Computed properties of AuAgCuZn (F-43m)

The starting structure is a calculated one from the Alexandria database (agm001340053).

How was it computed?
Our DFT code relaxed the cell in r2SCAN, with our DFT code's soft PAW datasets, plane waves to 500 eV, Gaussian smearing of 0.1 eV. A copy was also relaxed with PBEsol (our DFT code).

Computing times, on virtual CPUs of a shared AMD EPYC server
Method | k-points | One run
r2SCAN (our DFT code) | 11×11×11 | 38 s on 1 CPU
PBEsol (our DFT code) | 11×11×11 | 19 s on 1 CPU
SCAN+rVV10 (VASP) | 11×11×11 | not given
MS2 (GPAW) | 11×11×11 | not given
HSE06 (our DFT code) | 9×9×9 | 50 s on 4 CPUs
HSEsol (our DFT code) | 9×9×9 | 46 s on 4 CPUs
RPA@r2SCAN (VASP) | n/a | not given
One run is the wall time to compute the 4-atom cell from scratch, at fixed geometry with those k-points, plus any analysis of its bands, orbitals and charges, which differs between methods. The RPA's time for a cell covers about twenty starts of its program, on the primitive cell and several k-meshes, which count as one run.

The plasma energy is the unscreened one, from the bands' slopes on the Fermi surface, which was sampled on a fine grid of its own, and not on the k-mesh. It is not the plasmon's energy, which is shifted by transitions between bands. Among metals that have been measured, Drude fits to optical data mostly come within 10% of such values for simple and noble metals. They are up to about 40% lower for transition metals and their compounds, and lower still for strongly correlated ones. Spin-orbit coupling can matter with Au: in tests on metals with 5d elements, it lowered the plasma energy by 5% typically and 17% at most. The resistivity is only the part that phonons cause in a perfect, ordered crystal, by the Boltzmann equation with harmonic phonons and no thermal expansion. In tests, half of 74 compounds measured 1.1 to 2 times r2SCAN's value, or 1.2 to 2.1 times PBEsol's, in part from their defects. A quarter measured more, carbides often several times as much, and a few about a third less than was computed. Spin-orbit coupling is left out, and can matter with Au: in tests with Ta, W, Re, Ir and Pt, leaving it out put the resistivity 4 to 36% low.

What does the calculation predict?
Property | r2SCAN | PBEsol
Formation energy (eV/atom) | −0.086 | −0.096
Volume per atom (Å³) | 14.91 | 14.59
Resistivity from phonons at 300 K (mean over directions), in μΩ cm | 5.55 | 5.78
Drude plasma energy (mean over directions), in eV | 9.11 | 9.00

It has no band gap in r2SCAN. It has none in HSE06 or HSEsol either.

What is known of its stability?
At 0 K, r2SCAN finds no imaginary vibration in a supercell of 256 atoms. The RPA's numerical error is about 5 meV per atom in a crystal with a clear gap and 15 in one without, or at times three times that, so it doesn't resolve smaller differences. In RPA@r2SCAN (VASP), at the r2SCAN geometry, this crystal's formation energy from the elements is −0.124 eV/atom.

Where are the atoms?
The crystal is cubic, F-43m (No. 216), with a = 6.202 Å. Its sites are Cu 4a (0, 0, 0); Zn 4b (0, 0, 1/2); Ag 4c (1/4, 1/4, 1/4); Au 4d (1/4, 1/4, 3/4).